Relaxed structures: SiSn

One point defect at a time was put into SiSn: Si vacancy; Sn vacancy; Li interstitial. The perfect cell has 32 atoms. Its lattice was held, and the atoms relaxed.

A neutral Si vacancy in SiSn (F-43m), 32-atom cell, spin-polarized, relaxed in PBEsol (GPAW):
{"group": "I-43m", "cell": {"a": 11.985}, "sites": [["Si", "6b", 0, 0, 0.5], ["Si", "24g", 0.0013, 0.2463, 0.2463], ["Sn", "8c", 0.1114, 0.1114, 0.1114], ["Sn", "24g", 0.1263, 0.1263, 0.6263]]}

A neutral Li interstitial in SiSn (F-43m), 32-atom cell, relaxed in PBEsol (GPAW):
{"group": "I-43m", "cell": {"a": 11.985}, "sites": [["Li", "2a", 0, 0, 0], ["Si", "8c", 0.1272, 0.1272, 0.1272], ["Si", "24g", 0.124, 0.3747, 0.3747], ["Sn", "8c", 0.248, 0.248, 0.752], ["Sn", "12d", 0, 0.25, 0.5], ["Sn", "12e", 0, 0, 0.2526]]}
